Ir2Ni3Pt9Ag2 (I4/mmm)

This crystal was derived from IrNi6Cu (P4/mmm) by replacing Cu by Ag, then replacing 75% of the Ni by Pt in an ordered pattern.

We optimised the atoms and lattice with plane-wave PBEsol, keeping the symmetry. For comparison we relaxed it with the machine-learned potential PET-OMat-S and r2SCAN.

Computing times, on virtual CPUs of a shared AMD EPYC server
Method | k-points | One run
PBEsol | 7×7×7 | 1.8 min on 2 CPUs
r2SCAN | 7×7×7 | 93 s on 2 CPUs
PET-OMat-S | n/a | under 1 s on 1 CPU
PBEsol+DMFT (w2dynamics) | 6×6×6 | not given
One run is the wall time to compute the 16-atom cell from scratch, at fixed geometry with those k-points, plus any analysis of its bands, orbitals and charges, which differs between methods. DMFT's k-points and times are for primitive cells, which can have fewer atoms, and one run covers its bands and all the iterations of its loop.

The spins were started parallel, and another order may lie lower.

The crystal is tetragonal (I4/mmm). Its primitive cell in POSCAR format:
Ir2Ni3Pt9Ag2
1.0
-3.8478 3.8478 0
-3.8478 -3.8478 0
3.8478 0 7.7152
Ni Pt Ag Ir
3 9 2 2
Direct
0.9993 0.9993 0.9987
0.5007 0.5007 0.0013
0.75 0.75 0.5
0.25 0.25 0.5
0.3706 0.8679 0.2385
0.8679 0.3706 0.2385
0.6321 0.1294 0.7615
0.1294 0.6321 0.7615
0.8679 0.8679 0.2385
0.3706 0.3706 0.2385
0.1294 0.1294 0.7615
0.6321 0.6321 0.7615
0.25 0.75 0.5
0.75 0.25 0.5
0 0.5 0
0.5 0 0

At 0 K, PET-OMat-S finds no imaginary vibration in a supercell of 64 atoms. In PBEsol it is unstable against its elements.

Property | Method and value
Formation energy (eV/atom) | PBEsol gives 0.029, PET-OMat-S gives 0.022
Spin moment per atom (μB) | PBEsol gives 0.16, r2SCAN gives 0.28
Volume per atom (Å³) | PBEsol gives 14.28, PET-OMat-S gives 14.87
Bulk modulus (GPa) | PET-OMat-S gives 209

It has no band gap in PBEsol, and the states at the Fermi level are mainly Pt d and Ni d. With 9×9×9 k-points in place of 7×7×7, PBEsol gives a spin moment per atom of 0.19 μB. Dynamical mean-field theory (PBEsol+DMFT in w2dynamics; U = 8.5 eV and J = 0.93 eV on Ni d) describes the paramagnet at 600 K. Such results depend on U and J. The paramagnet is a Fermi liquid. It has a mass enhancement of 1.5 and no large unscreened d moment.